Crystal record: K3Hf2ZrTe6 (Cm)

K3Hf2ZrTe6 was built from KZrTe2 (R3m) by replacing 66.7% of the Zr by Hf in an ordered pattern.

Method
The DFT code relaxed the cell in r2SCAN, with the DFT code's soft PAW datasets, plane waves to 500 eV, Gaussian smearing of 0.1 eV. A copy was also relaxed with the hybrid HSE06 and PBEsol.

Computing times, on virtual CPUs of a shared Intel Xeon server
Method | k-points | One run
r2SCAN | 6×6×4 | 4.3 min on 2 CPUs
PBEsol | 6×6×4 | 2.9 min on 2 CPUs
HSE06 | 6×6×4 | 6.2 min on 16 CPUs
One run is the wall time to compute the 12-atom cell from scratch, at fixed geometry with those k-points, plus any analysis of its bands, orbitals and charges, which differs between methods.

HSE06 tends to make a metal's bands too wide and its moments too large, so a GGA is often nearer to measurement. The density of states is a broadened average over interpolated bands, and can be 20% or more from the value at the Fermi level itself.

Structure
The crystal is monoclinic (Cm). Its primitive cell in POSCAR format:
K3Hf2ZrTe6
1.0
0.0003 -7.1787 -0.0001
-6.2171 -3.5891 0.0001
2.0726 -1.1966 -8.4306
K Hf Zr Te
3 2 1 6
Direct
0.0004 0.9977 0.9988
0.331 0.3357 0.0018
0.669 0.6663 0.9988
0.4986 0.8346 0.5047
0.8321 0.1681 0.5047
0.1644 0.5022 0.5052
0.0983 0.2314 0.7062
0.4353 0.5684 0.7062
0.76 0.9066 0.7064
0.2328 0.7713 0.3022
0.5695 0.0971 0.3024
0.8953 0.4339 0.3022

Properties
Property | r2SCAN | HSE06 | PBEsol
Formation energy (eV/atom) | −1.085 | −1.043 | −0.914
Volume per atom (Å³) | 31.36 | 31.09 | 29.98
Bulk modulus (GPa) | n/a | n/a | 38
Density of states within 0.4 eV of E_F (states/eV per atom) | 0.50 | 0.42 | 0.46
Shear modulus (GPa) | n/a | n/a | 21
Debye temperature from elasticity (K) | n/a | n/a | 197

It has no band gap in r2SCAN, and the states at the Fermi level are mainly Hf d and Zr d. It has none in HSE06 either.

Stability
At 0 K, r2SCAN finds no imaginary vibration at the zone centre.